Ti3NbAl4 (C2/m)

Ti3NbAl4 was built from Ti3TaAl4 (C2/m; itself made from TiAl by substitution) by replacing Ta by Nb.

Method
The geometry is from r2SCAN (500 eV cutoff) under symmetry constraints. Values from the hybrid HSE06 and PBEsol follow a separate relaxation.

Computing times, on virtual CPUs of a shared AMD EPYC server
Method | k-points | One run
r2SCAN | 8×8×8 | 91 s on 1 CPU
PBEsol | 8×8×8 | 57 s on 1 CPU
r2SCAN+SOC | 8×8×8 | 1.8 min on 2 CPUs
HSE06 | 7×7×7 | 98 s on 4 CPUs
HISS | 7×7×7 | 70 s on 4 CPUs
One run is the wall time to compute the 8-atom cell from scratch, at fixed geometry with those k-points, plus any analysis of its bands, orbitals and charges, which differs between methods.

The resistivity is only the part that phonons cause in a perfect, ordered crystal, by the Boltzmann equation with harmonic phonons and no thermal expansion. In tests, half of 74 compounds measured 1.1 to 2 times r2SCAN's value, or 1.2 to 2.1 times PBEsol's, in part from their defects. A quarter measured more, carbides often several times as much, and a few about a third less than was computed. The mean over directions is the inverse of the mean conductivity, and is near a polycrystal's value. HSE06 tends to make a metal's bands too wide and its moments too large, so a GGA is often nearer to measurement.

Structure
The crystal is monoclinic (C2/m). Its primitive cell in extended XYZ format, in Å:
8
Lattice="4.9588 -2.8135 -0.008 4.9588 2.8135 -0.008 -1.7599 0 4.6409" pbc="T T T"
Al 4.959 -1.422 -0.008
Al 4.959 1.422 -0.008
Al 1.599 1.407 2.316
Al 1.599 -1.407 2.316
Ti 0.731 0 4.606
Ti 7.427 0 0.018
Ti -0.88 0 2.32
Nb 4.079 0 2.312

Properties
Property | r2SCAN | HSE06 | PBEsol
Formation energy (eV/atom) | −0.448 | −0.454 | −0.399
Volume per atom (Å³) | 16.18 | 16.13 | 15.90
Resistivity from phonons at 300 K (mean over directions), in μΩ cm | 21.6 | n/a | 25.3
Bulk modulus (GPa) | n/a | n/a | 130

It has no band gap in r2SCAN, and the states at the Fermi level are mainly Ti d. It has none in HSE06 or HISS either.

Stability
At 0 K, r2SCAN finds no imaginary vibration in a supercell of 64 atoms.